Relaxed structures: In2CuMnS4

The Mn and Cu atoms of In2CuMnS4 were arranged in different patterns on the sites that they share. All patterns used one cell of 16 atoms with 4 of these sites, and the atoms and the lattice relaxed.

In2CuMnS4 (Fmm2), spin-polarized, relaxed in PBEsol (VASP):
{"group": "Fmm2", "cell": {"a": 7.94, "b": 7.954, "c": 11.083}, "sites": [["Cu", "4a", 0, 0, 0.0004], ["In", "8b", 0.25, 0.25, 0.2501], ["Mn", "4a", 0, 0, 0.4999], ["S", "8c", 0, 0.2471, 0.1075], ["S", "8d", 0.2469, 0, 0.8923]]}

In2CuMnS4 (Pmm2), spin-polarized, relaxed in PBEsol (VASP):
{"group": "Pmm2", "cell": {"a": 3.974, "b": 7.939, "c": 5.559}, "sites": [["Cu", "1b", 0, 0.5, 0.0054], ["In", "2h", 0.5, 0.2576, 0.5004], ["Mn", "1a", 0, 0, 0.9926], ["S", "1c", 0.5, 0, 0.2255], ["S", "1d", 0.5, 0.5, 0.2087], ["S", "2g", 0, 0.2549, 0.7835]]}
